Relaxed structures from a DFT study of interstitial Si in ZnTe (F-43m)

They can include metastable forms and reference structures, such as a clean host or a free molecule. Learned potentials proposed many of the starting structures, and made any amorphous part.

A periodic cell (SiTe64Zn64, charge -2), relaxed in r2SCAN+rVV10:
129
Lattice="-12.1628 0 12.1628 0 12.1628 12.1628 -12.1628 12.1628 0" pbc="T T T"
Zn -6.093 6.076 0.015
Zn -3.046 3.042 0.053
Zn -9.131 6.111 3.037
Zn -3.125 6.1 3.077
Zn -12.187 9.17 3.059
Zn -12.425 14.853 3.317
Te -4.609 4.549 4.591
Te -7.611 7.642 4.55
Te -10.664 10.687 4.56
Te -13.992 13.516 4.86
Zn -9.118 9.237 6.013
Zn -9.106 3.045 6.066
Zn -12.153 6.106 6.076
Zn -6.065 6.136 6.051
Zn -9.159 15.199 6.097
Zn -12.191 18.258 6.149
Zn -3.197 3.06 6.232
Zn -12.219 12.069 6.153
Te -7.543 4.576 7.538
Te -10.665 7.752 7.487
Te -4.549 7.643 7.589
Te -7.582 10.724 7.551
Te -10.67 13.635 7.62
Te -13.713 16.712 7.639
Te -13.724 10.544 7.697
Te -16.81 13.629 7.684
Zn -8.973 6.346 8.82
Zn -6.107 3.042 9.142
Zn -12.09 3.071 9.078
Zn -3.02 6.123 9.105
Zn -6.03 9.254 9.071
Zn -9.148 12.134 9.136
Zn -12.177 15.176 9.127
Zn -6.092 15.202 9.135
Zn -9.138 18.239 9.127
Zn -15.191 6.071 9.163
Zn -12.218 9.012 9.221
Zn -15.237 12.116 9.161
Te -10.473 4.798 10.201
Te -7.517 7.693 10.559
Te -4.508 10.726 10.622
Te -19.716 13.586 10.586
Te -16.669 16.731 10.59
Te -13.683 19.798 10.649
Te -16.723 10.563 10.677
Te -10.643 10.579 10.66
Te -13.682 13.643 10.654
Te -7.617 13.658 10.653
Te -10.663 16.712 10.651
Te -13.601 7.4 10.763
Zn -8.603 3.511 11.615
Zn -5.817 6.314 12.032
Zn -15.153 9.01 12.136
Zn -15.186 15.206 12.148
Zn -9.131 9.032 12.173
Zn -21.294 9.18 12.17
Zn -3 9.212 12.161
Zn -18.224 12.114 12.197
Zn -12.155 12.117 12.172
Zn -6.101 12.135 12.184
Zn -9.13 15.198 12.163
Zn -12.165 18.272 12.165
Zn -11.975 5.589 12.298
Zn -24.237 12.346 12.347
Te -10.414 3.389 13.322
Te -19.359 16.908 13.521
Te -10.636 7.461 13.661
Te -16.766 7.622 13.701
Te -13.66 10.568 13.678
Te -7.618 10.578 13.686
Te -19.826 10.714 13.723
Te -4.584 13.637 13.708
Te -16.674 13.651 13.664
Te -10.645 13.662 13.687
Te -13.681 16.73 13.68
Te -7.618 16.712 13.701
Te -10.657 19.795 13.692
Te -16.639 19.893 13.708
Te -13.705 22.831 13.7
Te -13.816 4.478 13.879
Si -23.304 13.358 14.207
Zn -21.511 17.656 14.916
Zn -21.427 12.37 15.12
Zn -18.181 15.225 15.145
Zn -12.134 9.011 15.176
Zn -18.28 9.185 15.177
Zn -15.163 12.126 15.183
Zn -9.13 12.117 15.197
Zn -12.162 15.205 15.2
Zn -6.097 15.176 15.212
Zn -15.203 18.271 15.192
Zn -18.362 21.163 15.271
Zn -15.289 24.227 15.255
Te -19.914 19.547 16.619
Te -13.707 7.596 16.749
Te -10.636 10.569 16.702
Te -16.734 10.676 16.719
Te -7.614 13.643 16.726
Te -13.67 13.669 16.715
Te -19.774 13.767 16.665
Te -16.706 16.74 16.718
Te -10.638 16.729 16.721
Te -13.689 19.771 16.729
Te -16.823 22.7 16.762
Te -22.988 16.616 16.852
Zn -15.193 9.174 18.237
Zn -12.138 12.126 18.209
Zn -18.246 12.281 18.186
Zn -15.181 15.233 18.227
Zn -18.302 18.248 18.213
Zn -21.252 21.165 18.181
Zn -15.24 21.245 18.279
Zn -18.283 24.271 18.274
Te -10.624 13.655 19.72
Te -13.675 10.678 19.78
Te -16.701 13.724 19.761
Te -19.782 16.706 19.782
Te -13.669 16.736 19.752
Te -16.75 19.7 19.784
Te -22.823 19.782 19.8
Te -19.804 22.724 19.759
Zn -12.142 9.178 21.32
Zn -9.163 12.106 21.261
Zn -15.12 12.288 21.311
Zn -18.258 21.242 21.293
Te -13.598 13.769 22.846
Te -16.74 16.702 22.832
Te -19.796 19.756 22.836
Te -22.85 22.872 22.868

A periodic cell (SiTe27Zn27, charge -2), relaxed in r2SCAN+rVV10:
55
Lattice="9.1221 0 -9.1221 0 9.1221 -9.1221 9.1221 9.1221 0" pbc="T T T"
Te 10.902 10.434 -16.969
Te 16.768 16.599 -16.863
Te 13.689 13.596 -16.73
Zn 9.356 11.743 -15.336
Zn 12.171 15.11 -15.154
Zn 6.399 9.037 -15.096
Si 8.188 10.147 -14.089
Te 10.449 7.785 -13.752
Te 10.65 13.497 -13.751
Te 13.693 10.527 -13.708
Te 16.767 13.631 -13.706
Te 13.762 16.642 -13.731
Zn 12.197 12.107 -12.161
Zn 9.089 14.963 -12.193
Zn 12.181 18.093 -12.21
Zn 6.129 6.042 -12.148
Zn 11.788 6.411 -12.076
Zn 8.9 9.483 -12.021
Te 10.663 4.501 -10.672
Te 4.595 10.444 -10.654
Te 16.774 10.508 -10.683
Te 10.701 16.49 -10.725
Te 7.642 7.588 -10.645
Te 13.636 7.595 -10.604
Te 13.783 13.56 -10.64
Te 10.722 10.626 -10.536
Te 7.558 13.587 -10.535
Zn 9.193 6.061 -9.201
Zn 3.16 12.099 -9.248
Zn 9.227 18.082 -9.226
Zn 6.193 2.939 -9.079
Zn 3.149 5.993 -9.105
Zn 9.141 12.113 -9.051
Zn 6.056 15.156 -9.126
Zn 6.095 8.956 -9.029
Zn 12.267 9.155 -8.982
Te 7.886 4.413 -7.752
Te 10.695 7.53 -7.593
Te 7.619 10.535 -7.564
Te 10.694 13.611 -7.581
Te 4.747 7.313 -7.499
Te 13.818 10.561 -7.481
Zn 3.142 8.923 -6.16
Zn 9.139 8.993 -6.053
Zn 6.098 12.094 -6.065
Zn 9.171 15.188 -6.128
Zn 3.129 3.008 -6.009
Zn 6.323 5.515 -5.868
Te 6.69 3.023 -4.812
Te 7.614 7.433 -4.554
Te 10.671 10.535 -4.567
Te 4.081 4.889 -4.425
Zn 6.088 9.011 -3.058
Zn 9.146 12.091 -3.06
Zn 5.487 3.426 -2.69

A periodic cell (SiTe64Zn64, charge -1, atomic moments summing to 0.5 μB), relaxed in r2SCAN+rVV10:
129
Lattice="-12.1628 0 12.1628 0 12.1628 12.1628 -12.1628 12.1628 0" pbc="T T T"
Zn -9.069 9.014 0.101
Zn -5.854 3.142 2.847
Zn -9.073 6.13 3.009
Zn -12.165 9.12 3.049
Te -4.502 4.596 4.555
Te -7.569 7.618 4.568
Te -10.64 10.643 4.562
Te -13.678 13.677 4.559
Zn -8.773 3.438 5.64
Zn -12.179 6.145 6.091
Zn -6.027 6.114 6.085
Zn -9.11 9.133 6.076
Zn -3.023 9.106 6.104
Zn -12.163 12.163 6.085
Zn -15.2 15.193 6.082
Zn -9.119 15.203 6.084
Zn -12.155 18.24 6.099
Te -7.548 4.614 7.594
Te -10.635 7.629 7.606
Te -4.535 7.596 7.627
Te -13.688 10.645 7.601
Te -7.594 10.645 7.606
Te -16.732 13.672 7.592
Te -10.64 13.679 7.606
Te -13.684 16.712 7.612
Zn -15.221 6.121 9.111
Zn -9.13 6.089 9.114
Zn -12.167 9.14 9.129
Zn -6.075 9.118 9.125
Zn -15.215 12.166 9.125
Zn -9.119 12.165 9.128
Zn -18.29 15.144 9.112
Zn -12.161 15.199 9.134
Zn -9.127 18.236 9.134
Zn -3.017 12.162 9.175
Zn -15.222 18.198 9.152
Zn -12.163 21.229 9.189
Te -10.649 4.559 10.606
Te -13.684 7.613 10.643
Te -7.6 7.598 10.637
Te -16.741 10.642 10.631
Te -19.824 13.634 10.623
Te -7.597 13.68 10.647
Te -16.764 16.674 10.644
Te -4.564 10.619 10.656
Te -10.64 10.651 10.651
Te -13.683 13.678 10.65
Te -10.638 16.705 10.663
Te -13.712 19.702 10.679
Zn -15.153 3.036 12.136
Zn -9.133 3.037 12.13
Zn -18.211 6.093 12.131
Zn -12.141 6.074 12.127
Zn -18.261 12.179 12.146
Zn -6.097 6.065 12.161
Zn -15.205 9.148 12.154
Zn -9.108 9.126 12.161
Zn -6.09 12.143 12.165
Zn -12.156 12.177 12.187
Zn -15.217 15.193 12.174
Zn -9.113 15.188 12.187
Zn -12.175 18.204 12.192
Zn -15.213 21.261 12.18
Zn -12.192 24.292 12.173
Te -10.626 7.575 13.649
Te -4.472 13.649 13.603
Te -7.571 16.751 13.649
Te -13.658 4.568 13.672
Te -16.707 7.608 13.682
Te -19.741 10.635 13.704
Te -13.68 10.644 13.687
Te -7.607 10.639 13.693
Te -22.806 13.669 13.671
Te -16.723 13.661 13.699
Te -10.622 13.674 13.724
Te -19.779 16.708 13.679
Te -13.692 16.684 13.714
Te -16.743 19.741 13.69
Te -10.662 19.725 13.716
Te -13.709 22.78 13.714
Zn -15.156 6.104 15.193
Zn -18.204 9.14 15.22
Zn -12.148 9.07 15.163
Zn -6.091 9.114 15.207
Zn -21.284 12.164 15.197
Zn -15.171 12.178 15.237
Zn -24.314 15.196 15.189
Zn -18.251 15.199 15.194
Zn -21.283 18.245 15.207
Zn -15.215 18.23 15.206
Zn -15.216 24.303 15.235
Zn -9.116 12.156 15.285
Zn -12.146 15.18 15.254
Te -7.305 13.741 16.453
Te -10.678 16.871 16.639
Te -13.666 7.598 16.733
Te -10.725 10.584 16.697
Te -19.762 13.675 16.73
Te -22.805 16.717 16.727
Te -16.744 16.72 16.726
Te -19.785 19.773 16.735
Te -13.708 19.776 16.718
Te -16.757 22.801 16.747
Te -16.693 10.646 16.752
Te -13.663 13.673 16.786
Zn -9.151 9.17 18.242
Zn -15.209 15.216 18.242
Zn -18.261 18.256 18.239
Zn -15.223 21.294 18.242
Zn -18.226 12.173 18.259
Zn -6.155 12.179 18.253
Zn -12.186 12.217 18.435
Te -9.748 13.399 18.501
Te -13.713 16.782 19.739
Te -13.703 10.576 19.839
Te -16.699 13.675 19.784
Te -19.763 16.716 19.772
Te -22.802 19.756 19.78
Te -16.748 19.782 19.761
Te -19.85 22.855 19.817
Si -11.18 13.282 20.524
Zn -12.162 15.255 21.164
Zn -18.298 21.325 21.238
Zn -18.231 15.2 21.286
Zn -9.392 12.086 21.454
Te -13.673 13.683 22.834
Te -16.697 16.719 22.795
Te -19.745 19.753 22.798
Te -22.846 22.598 23.013

A periodic cell (SiTe27Zn27, charge -1, atomic moments summing to 0.5 μB), relaxed in r2SCAN+rVV10:
55
Lattice="9.1221 0 -9.1221 0 9.1221 -9.1221 9.1221 9.1221 0" pbc="T T T"
Zn 9.115 9.088 -18.201
Te 10.646 10.624 -16.717
Te 13.588 13.74 -16.709
Te 16.715 16.652 -16.71
Zn 6.103 9.102 -15.178
Zn 9.138 12.183 -15.189
Zn 14.956 12.358 -15.049
Te 10.646 7.523 -13.691
Te 7.656 10.597 -13.679
Te 13.649 10.596 -13.655
Te 10.653 13.752 -13.721
Te 16.691 13.679 -13.614
Te 13.741 16.724 -13.596
Zn 12.178 12.241 -12.253
Zn 6.112 12.111 -12.162
Zn 3.063 9.067 -12.073
Zn 9.167 9.089 -12.129
Zn 18.179 12.106 -12.128
Zn 9.13 15.143 -12.106
Zn 6.143 6.121 -12.042
Te 10.678 4.405 -10.754
Te 10.791 10.646 -10.792
Te 13.756 7.447 -10.729
Te 4.603 10.585 -10.61
Te 16.687 10.58 -10.603
Te 7.66 13.555 -10.607
Te 13.699 13.656 -10.624
Te 10.634 16.662 -10.584
Te 7.697 7.552 -10.548
Zn 12.253 8.91 -9.17
Zn 6.069 3.013 -9.066
Zn 9.351 5.982 -9.119
Zn 6.111 9.063 -9.061
Zn 9.16 11.92 -9.073
Zn 3.075 12.137 -9.126
Zn 6.116 15.09 -9.118
Zn 12.137 15.106 -9.081
Si 11.079 7.036 -7.968
Te 9.872 9.197 -7.875
Te 7.648 4.539 -7.641
Te 4.534 7.529 -7.59
Te 13.688 10.533 -7.627
Te 10.606 13.555 -7.582
Te 7.225 10.861 -7.485
Zn 6.08 6 -6.124
Zn 3.024 9.087 -6.077
Zn 12.113 11.999 -6.094
Zn 9.109 15.13 -6.068
Zn 12.11 6.32 -6.043
Zn 8.695 9.455 -5.663
Te 4.576 4.425 -4.627
Te 7.535 7.489 -4.502
Te 10.638 10.604 -4.402
Zn 3.063 5.96 -3.11
Zn 6.071 9.082 -3.03

A periodic cell (SiTe27Zn27, charge -1, atomic moments summing to 0.5 μB), relaxed in r2SCAN+rVV10:
55
Lattice="9.1221 0 -9.1221 0 9.1221 -9.1221 9.1221 9.1221 0" pbc="T T T"
Te 10.521 10.755 -16.806
Te 13.676 13.731 -16.695
Te 16.477 16.851 -16.422
Zn 9.066 6.128 -15.19
Zn 15.083 12.113 -15.12
Te 13.45 10.479 -13.948
Te 10.606 7.628 -13.695
Te 10.642 13.646 -13.707
Te 16.658 13.684 -13.712
Te 7.58 10.76 -13.582
Te 13.633 16.758 -13.614
Zn 15.036 9.257 -12.311
Zn 12.232 12.063 -12.292
Zn 9.106 3.171 -12.158
Zn 12.167 6.184 -12.163
Zn 9.121 9.174 -12.166
Zn 9.232 15.262 -12.166
Zn 6.072 6.089 -12.143
Zn 6.173 12.363 -12.027
Te 11.273 16.436 -11.021
Te 16.57 10.772 -10.805
Te 7.602 7.631 -10.653
Te 13.769 13.513 -10.711
Te 10.642 4.649 -10.644
Te 13.693 7.679 -10.629
Te 10.647 10.679 -10.644
Te 4.642 10.791 -10.548
Te 7.693 13.87 -10.522
Zn 17.858 9.398 -9.163
Zn 6.121 3.061 -9.062
Zn 12.12 3.141 -9.078
Zn 3.309 5.895 -9.081
Zn 9.125 6.152 -9.098
Zn 6.132 9.165 -9.1
Zn 12.166 9.188 -9.104
Zn 9.157 12.201 -9.094
Zn 15.194 6.228 -9.008
Si 9.854 16.556 -8.868
Te 7.611 4.61 -7.578
Te 4.664 7.573 -7.617
Te 10.648 7.657 -7.571
Te 7.614 10.702 -7.568
Te 13.676 10.697 -7.555
Te 10.685 13.666 -7.552
Zn 2.14 8.262 -7.094
Zn 9.101 3.07 -6.068
Zn 12.143 6.108 -6.054
Zn 3.071 3.085 -6.011
Zn 6.15 6.146 -6.007
Zn 9.13 9.182 -6.048
Zn 5.935 0.158 -5.849
Te 4.596 4.63 -4.504
Te 7.647 7.671 -4.482
Te 10.634 10.719 -4.511
Zn 3.188 0.276 -3.043

A periodic cell (SiTe64Zn64, charge +1, atomic moments summing to 0.5 μB), relaxed in r2SCAN+rVV10:
129
Lattice="-12.1628 0 12.1628 0 12.1628 12.1628 -12.1628 12.1628 0" pbc="T T T"
Zn -3.058 6.066 3.036
Zn -12.161 9.12 3.044
Zn -15.178 12.16 3.045
Zn -9.128 12.166 3.042
Zn -6.122 9.113 3.05
Te -4.565 4.546 4.563
Te -7.628 7.58 4.572
Te -10.643 10.64 4.563
Te -13.669 13.686 4.568
Zn -12.166 6.075 6.093
Zn -6.09 6.067 6.077
Zn -0.009 6.085 6.081
Zn -15.176 9.108 6.106
Zn -9.133 9.123 6.08
Zn -3.054 9.124 6.089
Zn -12.15 12.163 6.08
Zn -6.113 12.185 6.107
Zn -15.207 15.194 6.078
Te -7.609 4.541 7.591
Te -10.645 7.599 7.614
Te -4.561 7.581 7.595
Te -13.66 10.645 7.62
Te -7.604 10.633 7.604
Te -16.739 13.67 7.588
Te -10.635 13.689 7.601
Te -13.685 16.715 7.598
Zn -6.092 3.027 9.117
Zn -15.208 6.092 9.126
Zn -9.128 6.058 9.109
Zn -12.19 9.087 9.133
Zn -6.057 9.125 9.105
Zn -15.245 12.132 9.094
Zn -9.032 12.239 9.076
Zn -12.147 15.214 9.107
Zn -15.202 18.241 9.121
Zn -12.162 21.282 9.124
Te -10.65 4.562 10.642
Te -7.548 7.552 10.609
Te -16.769 10.64 10.624
Te -10.56 10.65 10.584
Te -4.517 10.623 10.616
Te -19.777 13.683 10.643
Te -13.738 13.699 10.6
Te -16.726 16.708 10.63
Te -10.642 16.721 10.637
Te -13.672 19.747 10.639
Te -13.708 7.614 10.672
Te -7.541 13.683 10.654
Zn -12.176 6.077 12.147
Zn -15.346 9.061 12.145
Zn -8.957 9.087 12.149
Zn -5.962 12.178 12.136
Zn -9.075 15.226 12.104
Zn -12.16 0.003 12.163
Zn -9.132 3.042 12.162
Zn -15.184 3.056 12.152
Zn -18.273 12.163 12.165
Zn -12.458 12.164 12.204
Zn -15.234 15.207 12.178
Zn -18.216 18.217 12.175
Zn -12.158 18.239 12.17
Zn -6.119 18.218 12.154
Zn -15.177 21.277 12.163
Zn -9.13 21.284 12.162
Si -10.721 10.855 13.378
Te -13.674 4.568 13.684
Te -16.79 7.552 13.704
Te -10.651 7.632 13.661
Te -19.777 10.638 13.686
Te -7.404 10.608 13.681
Te -22.807 13.686 13.686
Te -16.779 13.712 13.685
Te -10.638 13.726 13.662
Te -4.522 13.701 13.694
Te -19.789 16.744 13.68
Te -13.677 16.699 13.677
Te -7.619 16.704 13.694
Te -16.677 19.725 13.677
Te -10.646 19.76 13.684
Te -13.676 22.801 13.684
Te -13.979 10.605 13.77
Zn -12.159 3.045 15.203
Zn -9.117 6.103 15.217
Zn -12.253 9.15 15.199
Zn -9.044 12.105 15.161
Zn -18.28 15.239 15.217
Zn -6.079 15.194 15.199
Zn -15.18 18.221 15.22
Zn -9.146 18.234 15.203
Zn -15.379 12.217 15.303
Zn -12.229 15.204 15.259
Zn -18.128 21.224 15.254
Te -13.709 7.591 16.725
Te -10.657 10.646 16.721
Te -19.777 13.691 16.727
Te -13.724 13.665 16.743
Te -7.598 13.661 16.709
Te -22.809 16.743 16.718
Te -16.728 16.727 16.729
Te -10.655 16.701 16.727
Te -19.751 19.771 16.724
Te -13.672 19.756 16.731
Te -16.8 10.621 16.78
Te -16.678 22.804 16.753
Zn -21.285 15.228 18.233
Zn -9.124 15.178 18.232
Zn -21.283 21.269 18.244
Zn -18.25 24.305 18.235
Zn -12.182 12.174 18.263
Zn -15.218 15.226 18.265
Zn -18.24 18.249 18.254
Te -13.68 10.634 19.76
Te -16.723 13.684 19.769
Te -10.647 13.681 19.762
Te -19.763 16.728 19.764
Te -13.688 16.73 19.777
Te -22.81 19.76 19.757
Te -16.722 19.767 19.77
Te -19.784 22.806 19.756
Zn -15.184 12.174 21.272
Zn -9.134 12.162 21.287
Zn -18.22 15.231 21.274
Zn -12.166 15.205 21.283
Zn -21.285 18.248 21.275
Zn -18.273 21.274 21.266
Te -13.676 13.684 22.804
Te -16.719 16.732 22.811
Te -19.776 19.758 22.803
Te -22.81 22.801 22.805

A periodic cell (SiTe27Zn27, charge +2), relaxed in HSE06:
55
Lattice="9.1221 0 -9.1221 0 9.1221 -9.1221 9.1221 9.1221 0" pbc="T T T"
Te 10.639 10.635 -16.731
Te 13.692 13.674 -16.719
Te 16.727 16.722 -16.731
Te 10.648 7.592 -13.679
Te 7.596 10.643 -13.682
Te 13.682 10.64 -13.682
Te 10.654 13.675 -13.674
Si 13.675 13.663 -13.678
Te 16.712 13.672 -13.695
Te 13.681 16.702 -13.686
Zn 9.123 9.127 -12.203
Zn 6.181 6.176 -12.067
Zn 12.061 12.059 -12.058
Te 13.678 7.591 -10.651
Te 4.564 10.642 -10.65
Te 7.592 13.674 -10.654
Te 13.672 13.673 -10.652
Te 10.643 4.562 -10.646
Te 7.648 7.649 -10.597
Te 10.587 10.585 -10.586
Te 16.728 10.635 -10.639
Te 10.638 16.724 -10.639
Zn 9.122 0.003 -9.122
Zn 6.115 3.012 -9.103
Zn 3.003 6.122 -9.093
Zn 9.124 6.051 -9.122
Zn 6.043 9.128 -9.122
Zn 12.206 9.126 -9.119
Zn 9.123 12.212 -9.12
Te 7.656 10.588 -7.655
Te 7.601 4.563 -7.6
Te 4.567 7.593 -7.597
Te 10.595 7.649 -7.648
Te 13.681 10.644 -7.596
Te 10.652 13.676 -7.591
Zn 12.07 6.176 -6.183
Zn 6.181 12.064 -6.183
Zn 6.118 0.023 -6.116
Zn 9.108 3.012 -6.113
Zn 3.054 3.052 -6.069
Zn 0.026 6.12 -6.117
Zn 6.075 6.074 -6.074
Zn 3.007 9.104 -6.114
Zn 9.124 9.128 -6.04
Te 4.562 4.559 -4.562
Te 7.596 7.591 -4.566
Te 10.649 10.645 -4.564
Zn 6.071 3.051 -3.053
Zn 3.007 0.023 -3.007
Zn 0.017 3.013 -3.01
Zn 3.049 6.074 -3.049
Zn 9.095 6.121 -3.003
Zn 6.117 9.101 -3.006
Zn 3.011 3.013 -0.019
Zn 6.119 6.119 -0.03

A periodic cell (SiTe27Zn27, charge +1, net moment 1 μB), relaxed in HSE06:
55
Lattice="9.1221 0 -9.1221 0 9.1221 -9.1221 9.1221 9.1221 0" pbc="T T T"
Te 10.623 10.66 -16.719
Te 13.717 13.688 -16.735
Te 16.759 16.701 -16.735
Zn 15.241 18.224 -15.257
Zn 12.161 9.17 -15.213
Te 10.685 7.632 -13.676
Te 7.562 10.602 -13.68
Te 13.688 10.707 -13.674
Te 16.937 13.653 -13.746
Te 13.676 16.718 -13.683
Te 10.453 13.665 -13.649
Si 13.718 13.83 -13.608
Zn 6.242 6.047 -12.169
Zn 9.115 9.116 -12.183
Zn 15.208 9.154 -12.149
Zn 12.024 12.152 -12.12
Zn 12.124 18.225 -12.111
Te 13.689 7.614 -10.652
Te 16.738 10.661 -10.657
Te 10.677 4.567 -10.629
Te 7.621 7.597 -10.63
Te 4.551 10.62 -10.642
Te 10.601 10.595 -10.609
Te 7.557 13.652 -10.634
Te 13.63 13.69 -10.616
Te 10.595 16.704 -10.642
Zn 9.118 0.022 -9.124
Zn 2.999 6.13 -9.095
Zn 9.126 6.061 -9.12
Zn 6.066 9.113 -9.128
Zn 12.172 9.108 -9.114
Zn 3.041 12.145 -9.116
Zn 15.204 12.137 -9.13
Zn 9.119 12.184 -9.121
Te 7.561 4.568 -7.624
Te 4.547 7.619 -7.594
Te 10.627 7.591 -7.609
Te 7.636 10.597 -7.635
Te 13.69 10.617 -7.607
Te 10.688 13.65 -7.617
Zn 3.072 3.029 -6.073
Zn 9.026 3.007 -6.111
Zn 12.048 6.043 -6.076
Zn 0.131 6.125 -6.137
Zn 6.059 6.09 -6.085
Zn 9.131 9.113 -6.065
Zn 6.205 12.154 -6.126
Te 4.561 4.558 -4.563
Te 7.557 7.627 -4.575
Te 10.684 10.6 -4.572
Zn 0.102 2.999 -3.019
Zn 6.053 3.029 -3.05
Zn 3.06 6.089 -3.043
Zn 8.999 6.116 -3.004
Zn 6.102 6.114 -0.025

A periodic cell (SiTe27Zn27), relaxed in HSE06:
55
Lattice="9.1221 0 -9.1221 0 9.1221 -9.1221 9.1221 9.1221 0" pbc="T T T"
Te 10.54 10.719 -16.874
Te 13.603 13.645 -16.717
Te 16.272 16.698 -16.435
Zn 18.158 15.294 -15.254
Zn 15.134 12.129 -15.195
Te 13.535 10.523 -13.872
Te 10.58 7.621 -13.715
Te 10.609 13.666 -13.686
Te 16.691 13.656 -13.727
Te 7.556 10.69 -13.632
Te 13.589 16.702 -13.626
Zn 15.079 9.169 -12.263
Zn 12.166 12.088 -12.267
Zn 9.116 3.097 -12.18
Zn 12.128 6.153 -12.194
Zn 9.109 9.147 -12.168
Zn 15.206 15.191 -12.188
Zn 9.234 15.303 -12.092
Te 11.121 16.643 -10.801
Te 10.63 4.605 -10.676
Te 7.607 7.591 -10.68
Te 13.631 7.645 -10.653
Te 10.616 10.672 -10.661
Te 16.601 10.694 -10.748
Te 13.763 13.529 -10.745
Te 4.673 10.741 -10.607
Te 7.646 13.84 -10.567
Zn 6.092 3.037 -9.085
Zn 3.316 5.949 -9.141
Zn 9.122 6.11 -9.128
Zn 15.066 6.096 -9.089
Zn 17.542 8.988 -9.137
Zn 6.178 9.147 -9.132
Zn 12.124 9.171 -9.12
Zn 9.141 12.22 -9.126
Si 1.214 8.001 -8.368
Te 7.621 4.562 -7.607
Te 4.741 7.547 -7.639
Te 10.622 7.627 -7.602
Te 7.634 10.696 -7.6
Te 13.599 10.723 -7.587
Te 10.634 13.792 -7.648
Zn 2.862 8.935 -6.404
Zn 9.072 3.031 -6.066
Zn 3.009 3.182 -6.079
Zn 12.11 6.083 -6.089
Zn 9.135 9.172 -6.073
Zn 6.201 6.107 -6.02
Zn 5.837 0.157 -5.894
Te 10.653 10.72 -4.576
Te 4.58 4.637 -4.547
Te 7.666 7.654 -4.492
Zn 3.192 0.235 -3.097
Zn 6.151 3.207 -2.99
Zn 3.023 3.078 -0.065

A periodic cell (SiTe27Zn27, charge -1, net moment 1 μB), relaxed in HSE06:
55
Lattice="9.1221 0 -9.1221 0 9.1221 -9.1221 9.1221 9.1221 0" pbc="T T T"
Te 13.741 13.659 -16.76
Te 10.69 10.672 -16.722
Te 16.529 16.746 -16.527
Zn 9.149 12.145 -15.201
Zn 12.245 15.169 -15.204
Zn 5.948 9.117 -15.032
Te 13.74 10.534 -13.773
Te 16.772 13.662 -13.787
Te 10.662 7.57 -13.743
Te 7.615 10.629 -13.687
Te 10.727 13.578 -13.739
Te 13.649 16.671 -13.6
Zn 9.153 9.101 -12.198
Zn 12.253 12.076 -12.222
Zn 6.11 12.17 -12.172
Zn 15.25 15.134 -12.227
Zn 9.349 15.237 -12.196
Si 11.48 16.282 -11.395
Te 16.721 10.69 -10.752
Te 10.684 4.575 -10.68
Te 7.624 7.56 -10.692
Te 13.739 7.574 -10.661
Te 10.691 10.597 -10.683
Te 4.59 10.66 -10.668
Te 13.863 13.482 -10.722
Te 7.65 13.656 -10.724
Te 9.635 16.37 -9.677
Zn 12.302 15.151 -9.433
Zn 6.094 9.094 -9.171
Zn 9.168 12.174 -9.173
Zn 6.156 2.969 -9.1
Zn 9.159 6.093 -9.142
Zn 12.211 9.106 -9.141
Zn 6.178 15.187 -9.149
Zn 8.779 0.332 -8.847
Te 4.579 7.514 -7.712
Te 7.65 10.599 -7.673
Te 10.744 13.681 -7.712
Te 7.654 4.534 -7.623
Te 10.706 7.565 -7.61
Te 13.718 10.606 -7.594
Zn 3.076 9.039 -6.178
Zn 12.186 12.194 -6.162
Zn 9.177 15.192 -6.211
Zn 6.122 6.088 -6.122
Zn 9.16 9.107 -6.114
Zn 6.128 12.106 -6.139
Te 10.647 10.708 -4.651
Te 4.6 4.547 -4.607
Te 7.694 7.542 -4.587
Zn 0.041 3.101 -3.104
Zn 3.095 6.093 -3.092
Zn 6.146 9.056 -3.091
Zn 2.849 0.174 -2.936
Zn 3.08 3.065 -0.033

A periodic cell (SiTe27Zn27, charge -2), relaxed in HSE06:
55
Lattice="9.1221 0 -9.1221 0 9.1221 -9.1221 9.1221 9.1221 0" pbc="T T T"
Te 10.731 10.68 -16.791
Te 13.801 13.696 -16.783
Te 16.359 16.803 -16.383
Zn 9.142 12.076 -15.272
Zn 12.242 15.114 -15.206
Zn 14.868 18.225 -14.868
Te 10.674 7.575 -13.789
Te 13.778 10.528 -13.799
Te 10.719 13.477 -13.819
Te 16.807 13.718 -13.834
Te 7.588 10.602 -13.712
Te 13.465 16.626 -13.46
Zn 12.258 12.051 -12.262
Zn 15.229 15.114 -12.257
Zn 9.47 15.26 -12.28
Zn 9.148 9.083 -12.23
Zn 6.175 12.195 -12.173
Si 11.278 16.335 -11.249
Te 16.768 10.671 -10.753
Te 7.726 13.682 -10.764
Te 10.696 4.589 -10.707
Te 7.616 7.549 -10.712
Te 13.763 7.573 -10.683
Te 10.697 10.566 -10.706
Te 4.638 10.703 -10.664
Te 13.851 13.459 -10.742
Zn 12.322 15.213 -9.475
Te 9.512 16.326 -9.405
Zn 9.162 6.092 -9.158
Zn 6.11 9.102 -9.171
Zn 9.199 12.177 -9.195
Zn 6.301 15.253 -9.179
Zn 12.219 9.085 -9.148
Zn 15.283 12.067 -9.133
Zn 8.724 0.32 -8.755
Te 4.607 7.514 -7.717
Te 7.681 10.601 -7.68
Te 10.801 13.637 -7.725
Te 7.65 4.521 -7.649
Te 10.708 7.551 -7.608
Te 13.713 10.591 -7.591
Zn 9.217 15.284 -6.386
Zn 3.089 9.057 -6.214
Zn 6.126 6.087 -6.131
Zn 9.173 9.105 -6.1
Zn 6.16 12.128 -6.145
Zn 12.187 12.158 -6.148
Te 4.617 4.532 -4.616
Te 7.705 7.518 -4.607
Te 10.671 10.683 -4.609
Zn 0.029 3.126 -3.139
Zn 3.111 6.104 -3.127
Zn 6.181 9.053 -3.106
Zn 2.73 0.222 -2.693
Zn 3.127 3.121 -0.038
